Cu2HgSnSeTe3 (Cm)

Cu2HgSnSeTe3 was modelled from Cu2HgGeSTe3 (Cm) by replacing S by Se, then replacing Ge by Sn.

How was it computed?
Structure relaxed by r2SCAN in the program VASP. Relaxed separately: PBEsol (GPAW), the machine-learned potential SevenNet-0 and N12 (VASP).

Computing times, on virtual CPUs of a shared AMD EPYC server
Method | k-points | One run
r2SCAN (VASP) | 7×7×6 | not given
PBEsol (GPAW) | 7×7×6 | 1.7 min on 8 CPUs
N12 (VASP) | 7×7×6 | not given
HSE06 (VASP) | 6×6×6 | not given
SevenNet-0 | n/a | under 1 s on 1 CPU
One run is the wall time to compute the 8-atom cell from scratch, at fixed geometry with those k-points, plus any analysis of its bands, orbitals and charges, which differs between methods. HSE06 (VASP) takes its exact exchange from every second k-point along each axis.

N12 is a nonseparable gradient functional of the Minnesota family, fitted to molecules and solids. The density of states is a broadened average over interpolated bands, and can be 20% or more from the value at the Fermi level itself.

What does the calculation predict?
Property | Method and value
Formation energy (eV/atom) | r2SCAN gives −0.222, PBEsol gives −0.157, SevenNet-0 gives −0.207, N12 gives −0.160
Volume per atom (Å³) | r2SCAN gives 28.83, PBEsol gives 28.09, SevenNet-0 gives 29.80, N12 gives 28.54
Bulk modulus (GPa) | SevenNet-0 gives 46
Density of states at E_F (states/eV per atom) | r2SCAN gives 0.06, PBEsol gives 0.08, N12 gives 0.08

It has no band gap in r2SCAN, and the states at the Fermi level are mainly Cu d and Te p.

What is known of its stability?
At 0 K, SevenNet-0 finds no imaginary vibration in a supercell of 64 atoms.

Where are the atoms?
The crystal is monoclinic (Cm). Its primitive cell in extended XYZ format, in Å:
8
Lattice="0.0072 -6.164 0.006 -6.164 0.0036 0.006 3.043 3.0448 -6.0769" pbc="T T T"
Se -0.017 -0.017 -1.214
Cu 1.571 -1.671 -6.01
Cu -1.672 1.57 -6.01
Sn 1.418 1.419 -2.861
Te -3.158 -3.16 -1.151
Te -0.026 -3.155 -4.641
Te -3.155 -0.027 -4.641
Hg -1.562 -1.563 -2.876